Relaxed structures: HfNiSi

Hydrostatic pressure was applied to HfNiSi. The atoms and the lattice relaxed at each pressure.

HfNiSi (F-43m), relaxed in PBE (VASP):
{"group": "F-43m", "cell": {"a": 5.783}, "sites": [["Hf", "4d", 0.25, 0.25, 0.75], ["Ni", "4a", 0, 0, 0], ["Si", "4c", 0.25, 0.25, 0.25]]}

HfNiSi (F-43m), relaxed in r2SCAN (VASP):
{"group": "F-43m", "cell": {"a": 5.742}, "sites": [["Hf", "4d", 0.25, 0.25, 0.75], ["Ni", "4a", 0, 0, 0], ["Si", "4c", 0.25, 0.25, 0.25]]}

HfNiSi (F-43m), at 4 GPa, relaxed in PBE (VASP):
{"group": "F-43m", "cell": {"a": 5.736}, "sites": [["Hf", "4d", 0.25, 0.25, 0.75], ["Ni", "4a", 0, 0, 0], ["Si", "4c", 0.25, 0.25, 0.25]]}

HfNiSi (F-43m), at 4 GPa, relaxed in PBEsol (GPAW):
{"group": "F-43m", "cell": {"a": 5.691}, "sites": [["Hf", "4d", 0.25, 0.25, 0.75], ["Ni", "4a", 0, 0, 0], ["Si", "4c", 0.25, 0.25, 0.25]]}

HfNiSi (F-43m), at 4 GPa, relaxed in r2SCAN (VASP):
{"group": "F-43m", "cell": {"a": 5.698}, "sites": [["Hf", "4d", 0.25, 0.25, 0.75], ["Ni", "4a", 0, 0, 0], ["Si", "4c", 0.25, 0.25, 0.25]]}

HfNiSi (F-43m), at 8 GPa, relaxed in PBE (VASP):
{"group": "F-43m", "cell": {"a": 5.694}, "sites": [["Hf", "4d", 0.25, 0.25, 0.75], ["Ni", "4a", 0, 0, 0], ["Si", "4c", 0.25, 0.25, 0.25]]}

HfNiSi (F-43m), at 8 GPa, relaxed in PBEsol (GPAW):
{"group": "F-43m", "cell": {"a": 5.652}, "sites": [["Hf", "4d", 0.25, 0.25, 0.75], ["Ni", "4a", 0, 0, 0], ["Si", "4c", 0.25, 0.25, 0.25]]}

HfNiSi (F-43m), at 8 GPa, relaxed in r2SCAN (VASP):
{"group": "F-43m", "cell": {"a": 5.659}, "sites": [["Hf", "4d", 0.25, 0.25, 0.75], ["Ni", "4a", 0, 0, 0], ["Si", "4c", 0.25, 0.25, 0.25]]}

HfNiSi (F-43m), at 16 GPa, relaxed in PBE (VASP):
{"group": "F-43m", "cell": {"a": 5.619}, "sites": [["Hf", "4d", 0.25, 0.25, 0.75], ["Ni", "4a", 0, 0, 0], ["Si", "4c", 0.25, 0.25, 0.25]]}

HfNiSi (F-43m), at 16 GPa, relaxed in PBEsol (GPAW):
{"group": "F-43m", "cell": {"a": 5.583}, "sites": [["Hf", "4d", 0.25, 0.25, 0.75], ["Ni", "4a", 0, 0, 0], ["Si", "4c", 0.25, 0.25, 0.25]]}

HfNiSi (F-43m), at 16 GPa, relaxed in r2SCAN (VASP):
{"group": "F-43m", "cell": {"a": 5.59}, "sites": [["Hf", "4d", 0.25, 0.25, 0.75], ["Ni", "4a", 0, 0, 0], ["Si", "4c", 0.25, 0.25, 0.25]]}
